Computed properties of TaBiSb2O10 (Pm)

TaBiSb2O10 was derived from TaNbV2O10 (Pm; itself made from Ta2O5 by substitution) by replacing Nb by Bi, then replacing V by Sb.

VASP relaxed the cell in PBE, with PBE PAW potentials (O, Sb, Ta_pv, Bi_d), a 520 eV cutoff, Gaussian smearing of 0.1 eV. A copy was also relaxed with the machine-learned potential MACE-MPA-0.

Computing times, on virtual CPUs of a shared server
Method | k-points | One run
PBE (VASP) | 8×8×3 | 5.2 min on 2 CPUs
r2SCAN (VASP) | 8×8×3 | 12 min on 2 CPUs
MACE-MPA-0 | n/a | under 1 s on 1 CPU
One run is the wall time to compute the 14-atom cell from scratch, at fixed geometry with those k-points, plus any analysis of its bands, orbitals and charges, which differs between methods.

A machine-learned potential finds that this structure, once disturbed, distorts and gains at least 32 meV per atom. The density of states is a broadened average over interpolated bands, and can be 20% or more from the value at the Fermi level itself. The orbitals' densities at the program's own Fermi level add up to more than the PBE density of states. Two such values in three are over 10% too low, and some by half.

Property | Method and value
Formation energy (eV/atom) | PBE gives −1.429
Volume per atom (Å³) | PBE gives 14.97, MACE-MPA-0 gives 15.09
Density of states within 0.4 eV of E_F (states/eV per atom) | PBE gives 0.19

It has no band gap in PBE, and the states at the Fermi level are mainly O p.

At 0 K, MACE-MPA-0 finds it unstable, with imaginary vibration at the zone centre (down to 105i cm⁻¹).

The crystal is monoclinic (Pm). Its primitive cell in extended XYZ format, in Å:
14
Lattice="0 -3.9156 0.0014 -3.9639 0 0 0 0.0052 -13.4991" pbc="T T T"
O -1.982 -3.904 -10.919
O 0 -0.004 -9.303
O 0 -3.906 -4.424
O -1.982 -3.906 -2.809
O 0 -1.946 -1.42
O -1.982 -1.949 -4.849
O -1.982 -1.969 -8.784
O -1.982 -3.907 -6.863
O 0 -3.9 -13.362
O 0 -1.94 -11.396
Sb 0 -3.895 -11.442
Sb -1.982 -3.906 -4.907
Bi 0 -3.904 -2
Ta -1.982 -0.082 -8.75